Relaxed structures: SnSiGe2

Biaxial strain was applied to SnSiGe2 in the (001) plane. Positive strain is tensile. The atoms and the rest of the lattice relaxed, so that the only stress is the imposed one.

SnSiGe2 (P-4m2), -1% biaxial strain in the (001) plane, relaxed in PBE (GPAW):
{"group": "P-4m2", "cell": {"a": 4.124, "c": 5.971}, "sites": [["Ge", "2g", 0, 0.5, 0.7261], ["Si", "1d", 0, 0, 0.5], ["Sn", "1b", 0.5, 0.5, 0]]}

SnSiGe2 (P-4m2), +1% biaxial strain in the (001) plane, relaxed in PBE (GPAW):
{"group": "P-4m2", "cell": {"a": 4.207, "c": 5.879}, "sites": [["Ge", "2g", 0, 0.5, 0.7262], ["Si", "1d", 0, 0, 0.5], ["Sn", "1b", 0.5, 0.5, 0]]}

SnSiGe2 (P-4m2), +2% biaxial strain in the (001) plane, relaxed in PBE (GPAW):
{"group": "P-4m2", "cell": {"a": 4.249, "c": 5.832}, "sites": [["Ge", "2g", 0, 0.5, 0.7263], ["Si", "1d", 0, 0, 0.5], ["Sn", "1b", 0.5, 0.5, 0]]}

SnSiGe2 (P-4m2), +2% biaxial strain in the (001) plane, other dimensions held, relaxed in PBE (GPAW):
{"group": "P-4m2", "cell": {"a": 4.249, "c": 5.923}, "sites": [["Ge", "2g", 0, 0.5, 0.7266], ["Si", "1d", 0, 0, 0.5], ["Sn", "1b", 0.5, 0.5, 0]]}
